Tl4MnFe3O8 (C2/m)

The starting structure is that of Li4Fe3CoO8 (C2/m), with Co replaced by Mn, and Li replaced by Tl.

VASP relaxed the atoms and the lattice in PBE+U, with PBE PAW potentials (O, Mn_pv, Fe_pv, Tl_d), a 520 eV cutoff, Gaussian smearing of 0.05 eV, U = 3.9 eV on Mn d, U = 5.3 eV on Fe d and 4×4×4 k-points along the computed cell's own vectors. r2SCAN was run once at that geometry, with no U, from the same starting spins. The spins are collinear and spin–orbit coupling is left out, so no moment has an orbital part. An atom's moment is the part within a sphere round it, so the atoms' moments needn't add up to the cell's. In a test, such moments on V to Ni lay typically 0.2 to 0.4 μB from measured ordered moments. In a test, a search of spin orders like the one below ended with antiparallel spins for three in four known antiferromagnets, and with parallel ones for seven in eight ferromagnets.

Computing times, on virtual CPUs of a shared server
Method | k-points | Work | Runs | Total CPU time
PBE+U (VASP) | 4×4×4 | 1 cell of 16 atoms, relaxed | 7 | 2.1 h
r2SCAN (VASP) | 4×4×4 | 1 cell of 16 atoms, fixed geometry | 1 | 52 min
A total includes any relaxation, mostly from another method's geometry, and further runs for band edges, spin states, other properties or references, whose cells and meshes can differ.

A machine-learned potential finds that the relaxed structure, once disturbed, distorts and gains about 86 meV per atom or more. The atoms moved far, or the cell changed much in shape, as it relaxed. So its bonds may not be those of the starting structure. The PBE+U formation energy is against the pure elements, each relaxed by the same method but with no U on Mn or Fe. It includes the fitted corrections of Wang et al. (2021) that the Materials Project uses: −0.687 eV for each O, −1.668 eV for each Mn and −2.256 eV for each Fe. In a test on known compounds, such values lay typically 0.05 eV per atom from measured enthalpies, and over 0.18 in one case of ten. It doesn't show whether the crystal is stable against other compounds.

The crystal is monoclinic (C2/m). Its 16-atom cell in POSCAR format:
Tl4MnFe3O8
1.0
7.2862 -3.082 0.4949
7.2862 3.082 0.4949
-1.9235 0 5.1802
O Mn Fe Tl
8 1 3 4
Direct
0.308 0.8329 0.2139
0.8329 0.308 0.2139
0.429 0.429 0.2736
0.9172 0.9172 0.308
0.0828 0.0828 0.692
0.571 0.571 0.7264
0.1671 0.692 0.7861
0.692 0.1671 0.7861
0 0 0
0.7444 0.2556 0.5
0.2556 0.7444 0.5
0.5 0.5 0
0.1973 0.1973 0.4591
0.8027 0.8027 0.5409
0 0.5 0
0.5 0 0

Spin moments in μB, in the same order of atoms:
PBE+U: 0.17 0.04 0.09 −0.02 −0.02 0.09 0.17 0.04 −3.87 −4.26 4.26 4.27 0.01 0.01 0.00 0.00
r2SCAN: 0.18 0.02 0.11 −0.02 −0.02 0.11 0.18 0.02 −3.70 −4.06 4.07 4.09 0.01 0.01 0.00 0.00

Property | Method and value
Net spin moment of the 16-atom cell | PBE+U gives 1.00 μB, r2SCAN gives 1.02 μB
Formation energy | PBE+U gives −1.339 eV/atom
Volume | PBE+U gives 14.91 Å³ per atom

In PBE+U the state given has antiparallel spins that don't cancel, and a gap at the computed k-points. Its spins started with sizes of 5 μB on Mn and 5 μB on Fe. The crystal was first relaxed from a start with parallel spins, and two other patterns of signs were then tried at that geometry. The lower lay 30 meV per atom of Fe or Mn below the first state, so it was relaxed in its turn and is the one given. The first had parallel spins, with a net moment of 19.00 μB for this cell. An order that wasn't tried may lie lower. The relaxation kept the symmetry of the atoms and their starting spins. Any distortions of under 0.02 Å were then averaged out.